Crystal record: PdPt3Al3Ge (P1)

This crystal was derived from Pd4Al3Ge (R3) by replacing 75% of the Pd by Pt in an ordered pattern.

VASP relaxed the cell in PBEsol, with PBE PAW potentials (Al, Ge_d, Pd, Pt), a 500 eV cutoff, Gaussian smearing of 0.1 eV. A copy was also relaxed with the machine-learned potential MACE-MPA-0.

Computing times, on virtual CPUs of a shared server
Method | k-points | One run
PBEsol (VASP) | 7×7×7 | 2.9 min on 4 CPUs
r2SCAN (VASP) | 7×7×7 | 4.2 min on 8 CPUs
MACE-MPA-0 | n/a | under 1 s on 1 CPU
One run is the wall time to compute the 8-atom cell from scratch, at fixed geometry with those k-points, plus any analysis of its bands, orbitals and charges, which differs between methods.

The density of states is a broadened average over interpolated bands, and can be 20% or more from the value at the Fermi level itself.

The crystal is triclinic, P1 (No. 1), with a = 4.874 Å, b = 4.888 Å, c = 4.896 Å, α = 89.7°, β = 89.9°, γ = 89.8°. Its sites are Al (0.658, 0.151, 0.157), (0.152, 0.844, 0.340), (0.842, 0.658, 0.848); Ge (0.345, 0.346, 0.657); Pt (0.654, 0.657, 0.343), (0.847, 0.153, 0.659), (0.157, 0.344, 0.153); Pd (0.343, 0.847, 0.843).

Formation energy (eV/atom): PBEsol gives −0.855, MACE-MPA-0 gives −0.847
Volume per atom (Å³): PBEsol gives 14.58, MACE-MPA-0 gives 14.87
Bulk modulus (GPa): MACE-MPA-0 gives 156
Density of states within 0.4 eV of E_F (states/eV per atom): PBEsol gives 0.23

It has no band gap in PBEsol.

At 0 K, MACE-MPA-0 finds no imaginary vibration in a supercell of 64 atoms. Its PBEsol energy of mixing from Pd4Al3Ge and Pt4Al3Ge in the R3 structure is −11 meV/atom.